Relaxed structures: NbW3SSe7

One point defect at a time was put into NbW3SSe7: Se vacancy (site 2 of 7); W vacancy (site 1 of 3). The perfect cell has 24 atoms. Its lattice was held, and the atoms relaxed.

NbW3SSe7 (Pm), relaxed in r2SCAN+rVV10:
{"group": "Pm", "cell": {"a": 5.765, "b": 3.326, "c": 12.93, "beta": 90.1}, "sites": [["Nb", "1a", 0.8338, 0, 0.2542], ["S", "1a", 0.1737, 0, 0.3691], ["Se", "1a", 0.1714, 0, 0.1234], ["Se", "1a", 0.8325, 0, 0.6208], ["Se", "1a", 0.8328, 0, 0.8766], ["Se", "1b", 0.3316, 0.5, 0.6205], ["Se", "1b", 0.3333, 0.5, 0.8766], ["Se", "1b", 0.6626, 0.5, 0.1235], ["Se", "1b", 0.6628, 0.5, 0.3846], ["W", "1a", 0.166, 0, 0.7487], ["W", "1b", 0.3341, 0.5, 0.2536], ["W", "1b", 0.6657, 0.5, 0.7485]]}

NbW3SSe7 (Pm), relaxed in rVV10:
{"group": "Pm", "cell": {"a": 5.848, "b": 3.374, "c": 12.988, "beta": 90.1}, "sites": [["Nb", "1b", 0.8343, 0.5, 0.2543], ["S", "1b", 0.1734, 0.5, 0.3703], ["Se", "1a", 0.3315, 0, 0.6186], ["Se", "1a", 0.3333, 0, 0.8785], ["Se", "1a", 0.6628, 0, 0.122], ["Se", "1a", 0.6631, 0, 0.3864], ["Se", "1b", 0.1711, 0.5, 0.1215], ["Se", "1b", 0.8326, 0.5, 0.6189], ["Se", "1b", 0.8329, 0.5, 0.8785], ["W", "1a", 0.3335, 0, 0.2538], ["W", "1a", 0.6656, 0, 0.7485], ["W", "1b", 0.1661, 0.5, 0.7487]]}

A neutral Se vacancy (site 2 of 7) in NbW3SSe7 (Pm), 24-atom cell, relaxed in rVV10:
23
Lattice="0 -6.7482 0 5.8478 -3.3741 0.0051 0.0121 3.3741 12.988" pbc="T T T"
Se 4.878 -8.435 1.589
Se 2 -6.748 1.588
Se 4.878 -5.062 1.589
Se 1.997 -3.374 1.598
W 3.925 -6.748 3.302
Nb 1.002 -5.068 3.31
W 3.929 -3.374 3.302
Nb 1.002 -1.68 3.31
S 4.866 -5.061 4.818
S 4.866 -1.688 4.818
Se 2.002 -3.374 5.026
Se 2.009 0 5.037
Se 0.957 -5.056 8.042
Se 3.882 -3.374 8.04
Se 0.957 -1.693 8.042
W 4.805 -5.149 9.721
W 1.935 -3.374 9.714
W 4.805 -1.599 9.721
W 2.033 0 9.717
Se 3.917 -3.374 11.376
Se 0.94 -1.657 11.372
Se 0.94 1.657 11.372
Se 3.878 0 11.478

A neutral W vacancy (site 1 of 3) in NbW3SSe7 (Pm), 24-atom cell, relaxed in r2SCAN+rVV10 (doubtful: the cell, or its vacuum, may be too small for this result):
23
Lattice="0 -6.6514 0 5.7647 -3.3257 0.0051 0.0119 3.3257 12.93" pbc="T T T"
Se 4.922 -8.762 1.396
Se 4.922 -4.541 1.396
Se 2.228 -6.651 1.745
Se 1.876 -3.326 1.739
Nb 0.944 -5.147 3.367
W 3.884 -3.326 3.376
Nb 0.944 -1.504 3.367
S 4.648 -5.069 4.608
S 4.648 -1.583 4.608
Se 1.914 -3.326 4.996
Se 1.742 0 5.207
Se 3.86 -6.651 8.021
Se 0.968 -4.977 8.029
Se 3.865 -3.326 8.023
Se 0.968 -1.674 8.029
W 4.816 -4.989 9.683
W 1.942 -3.326 9.684
W 4.816 -1.663 9.683
W 1.924 0 9.665
Se 3.862 -3.326 11.341
Se 0.977 -1.662 11.332
Se 3.831 0 11.312
Se 0.977 1.662 11.332

A neutral W vacancy (site 1 of 3) in NbW3SSe7 (Pm), 24-atom cell, relaxed in rVV10 (doubtful: the cell, or its vacuum, may be too small for this result):
23
Lattice="0 -6.7482 0 5.8478 -3.3741 0.0051 0.0121 3.3741 12.988" pbc="T T T"
Se 4.983 -8.857 1.399
Se 4.983 -4.639 1.399
Se 2.244 -6.748 1.704
Se 1.915 -3.374 1.73
Nb 0.961 -5.22 3.38
W 3.953 -3.374 3.405
Nb 0.961 -1.528 3.38
S 4.734 -5.146 4.649
S 4.734 -1.602 4.649
Se 1.947 -3.374 5.039
Se 1.795 0 5.233
Se 3.911 -6.748 8.031
Se 0.975 -5.049 8.04
Se 3.914 -3.374 8.034
Se 0.975 -1.699 8.04
W 4.879 -5.061 9.726
W 1.965 -3.374 9.728
W 4.879 -1.687 9.726
W 1.946 0 9.706
Se 3.912 -3.374 11.418
Se 0.986 -1.685 11.408
Se 3.879 0 11.385
Se 0.986 1.685 11.408
